Relaxed structures: Mg2Zn5Se2Te5

In Mg2Zn5Se2Te5, every Mg atom was replaced by Be, Sn or Hg. Each began in the structure of Mg2Zn5Se2Te5, and the atoms and the lattice relaxed within its symmetry.

Mg2Zn5Se2Te5 (R3m), relaxed in optB88-vdW (SIESTA):
{"group": "R3m", "cell": {"a": 4.361, "c": 74.7}, "sites": [["Mg", "3a", 0, 0, 0.5753], ["Mg", "3a", 0, 0, 0.9963], ["Se", "3a", 0, 0, 0.3197], ["Se", "3a", 0, 0, 0.6101], ["Te", "3a", 0, 0, 0.034], ["Te", "3a", 0, 0, 0.179], ["Te", "3a", 0, 0, 0.464], ["Te", "3a", 0, 0, 0.7491], ["Te", "3a", 0, 0, 0.894], ["Zn", "3a", 0, 0, 0.143], ["Zn", "3a", 0, 0, 0.2862], ["Zn", "3a", 0, 0, 0.428], ["Zn", "3a", 0, 0, 0.7131], ["Zn", "3a", 0, 0, 0.858]]}

Be2Zn5Se2Te5 (R3m), relaxed in PBEsol (VASP):
{"group": "R3m", "cell": {"a": 4.121, "c": 70.67}, "sites": [["Be", "3a", 0, 0, 0.5767], ["Be", "3a", 0, 0, 0.9949], ["Se", "3a", 0, 0, 0.3201], ["Se", "3a", 0, 0, 0.608], ["Te", "3a", 0, 0, 0.0292], ["Te", "3a", 0, 0, 0.1816], ["Te", "3a", 0, 0, 0.4641], ["Te", "3a", 0, 0, 0.7466], ["Te", "3a", 0, 0, 0.8993], ["Zn", "3a", 0, 0, 0.1448], ["Zn", "3a", 0, 0, 0.2854], ["Zn", "3a", 0, 0, 0.4272], ["Zn", "3a", 0, 0, 0.7098], ["Zn", "3a", 0, 0, 0.8623]]}

Sn2Zn5Se2Te5 (R3m), unstable to distortion according to a learned potential, relaxed in PBEsol (VASP):
{"group": "R3m", "cell": {"a": 4.227, "c": 81.428}, "sites": [["Se", "3a", 0, 0, 0.3166], ["Se", "3a", 0, 0, 0.6115], ["Sn", "3a", 0, 0, 0.0005], ["Sn", "3a", 0, 0, 0.5719], ["Te", "3a", 0, 0, 0.043], ["Te", "3a", 0, 0, 0.1741], ["Te", "3a", 0, 0, 0.4639], ["Te", "3a", 0, 0, 0.7537], ["Te", "3a", 0, 0, 0.8843], ["Zn", "3a", 0, 0, 0.1414], ["Zn", "3a", 0, 0, 0.2855], ["Zn", "3a", 0, 0, 0.4312], ["Zn", "3a", 0, 0, 0.7211], ["Zn", "3a", 0, 0, 0.8515]]}

Hg2Zn5Se2Te5 (R3m), relaxed in PBEsol (VASP):
{"group": "R3m", "cell": {"a": 4.301, "c": 73.877}, "sites": [["Hg", "3a", 0, 0, 0.0019], ["Hg", "3a", 0, 0, 0.4251], ["Se", "3a", 0, 0, 0.3895], ["Se", "3a", 0, 0, 0.6813], ["Te", "3a", 0, 0, 0.1081], ["Te", "3a", 0, 0, 0.25], ["Te", "3a", 0, 0, 0.536], ["Te", "3a", 0, 0, 0.8219], ["Te", "3a", 0, 0, 0.964], ["Zn", "3a", 0, 0, 0.1435], ["Zn", "3a", 0, 0, 0.2856], ["Zn", "3a", 0, 0, 0.5715], ["Zn", "3a", 0, 0, 0.7143], ["Zn", "3a", 0, 0, 0.8575]]}

Hg2Zn5Se2Te5 (R3m), relaxed in optB88-vdW (SIESTA):
{"group": "R3m", "cell": {"a": 4.395, "c": 75.539}, "sites": [["Hg", "3a", 0, 0, 0.5751], ["Hg", "3a", 0, 0, 0.9978], ["Se", "3a", 0, 0, 0.3187], ["Se", "3a", 0, 0, 0.6106], ["Te", "3a", 0, 0, 0.0356], ["Te", "3a", 0, 0, 0.1783], ["Te", "3a", 0, 0, 0.4641], ["Te", "3a", 0, 0, 0.7499], ["Te", "3a", 0, 0, 0.8922], ["Zn", "3a", 0, 0, 0.1427], ["Zn", "3a", 0, 0, 0.2856], ["Zn", "3a", 0, 0, 0.4284], ["Zn", "3a", 0, 0, 0.7143], ["Zn", "3a", 0, 0, 0.8567]]}
